Relaxed structures: PbSnI6

Sheets with different numbers of (0001) layers were taken from layered PbSnI6, stacked as in the bulk. Indices refer to the conventional cell of the ordered crystal (R3). Each sheet stands free in vacuum, and its atoms and in-plane lattice relaxed.

PbSnI6 (R3), relaxed in rev-vdW-DF2 (Quantum ESPRESSO):
{"group": "R3", "cell": {"a": 7.607, "c": 20.031}, "sites": [["I", "9b", 0.0077, 0.3766, 0.4193], ["I", "9b", 0.03, 0.6771, 0.2452], ["Pb", "3a", 0, 0, 0.3401], ["Sn", "3a", 0, 0, 0.6663]]}

A sheet of PbSnI6 (R3), 2 layers, relaxed in rev-vdW-DF2 (Quantum ESPRESSO):
16
Lattice="7.6272 0 0 -3.8136 6.6054 0 0 0 23.138" pbc="T T F"
I -1.022 2.283 6.486
I 2.348 4.579 6.486
I -1.326 6.349 6.486
Pb 3.814 2.202 8.132
Sn 0 4.404 8.204
I 1.192 2.394 9.976
I -2.336 4.376 9.976
I 1.144 6.441 9.976
I 2.337 0.258 13.169
I 6.236 1.895 13.169
I 2.868 4.453 13.169
Pb 0 4.404 14.713
Sn 0 0 14.901
I 1.082 2.09 16.638
I -2.545 4.623 16.638
I 1.463 6.498 16.638
